Computed properties of MgHg3S4 (R3m)

MgHg3S4 was built from MgHg3Te4 (R3m; itself made from HgTe by substitution) by replacing Te by S.

Method
Structure relaxed by r2SCAN in the program VASP. Also run on that structure: the hybrid HSE06 (VASP). Relaxed separately: PBEsol (Quantum ESPRESSO).

Computing times, on virtual CPUs of a shared Intel Xeon server
Method | k-points | One run
r2SCAN (VASP) | 7×7×7 | not given
PBEsol (Quantum ESPRESSO) | 7×7×7 | 2.4 min on 4 CPUs
r2SCAN+rVV10 (VASP) | 7×7×7 | not given
OFR2 (VASP) | 7×7×7 | not given
r2SCAN0 (VASP) | 4×4×4 | not given
HSE06 (VASP) | 4×4×4 | not given
One run is the wall time to compute the 8-atom cell from scratch, at fixed geometry with those k-points, plus any analysis of its bands, orbitals and charges, which differs between methods.

Spin-orbit coupling is left out of the properties listed below, though the crystal holds Hg. The formation energy's elemental references include the S8 molecule.

Structure
data_MgHg3S4
_symmetry_space_group_name_H-M 'R3m'
_symmetry_Int_Tables_number 160
_cell_length_a 4.153
_cell_length_b 4.153
_cell_length_c 40.531
_cell_angle_alpha 90
_cell_angle_beta 90
_cell_angle_gamma 120
loop_
_atom_site_label
_atom_site_fract_x
_atom_site_fract_y
_atom_site_fract_z
Mg1 0 0 0.7491
S1 0 0 0.066
S2 0 0 0.8095
S3 0 0 0.5614
S4 0 0 0.3134
Hg1 0 0 0.0025
Hg2 0 0 0.4982
Hg3 0 0 0.25

Mg has 4 S at 2.45 to 2.49 Å; Hg has 4 S at 2.56 to 2.57 Å.

Properties
Property | r2SCAN | HSE06 | PBEsol
Band gap (eV) | 0.35 | 0.94 | 0.00
Formation energy (eV/atom) | −0.552 | n/a | −0.484
Volume per atom (Å³) | 25.23 | n/a | 24.70
Harmonic-mean electron mass (m_e) | 0.057 | n/a | n/a
Harmonic-mean hole mass (m_e) | 0.15 | n/a | n/a

In r2SCAN the valence edge is mainly S p and Hg d; the conduction edge is mainly Hg s and S s. r2SCAN0 typically makes a semiconductor's gap 0.7 eV too wide. The hybrid r2SCAN0 in the program VASP disagrees on the band gap, giving 1.76 eV.

Stability
At 0 K, the machine-learned potential PET-OMAD-S finds no imaginary vibration in a supercell of 32 atoms.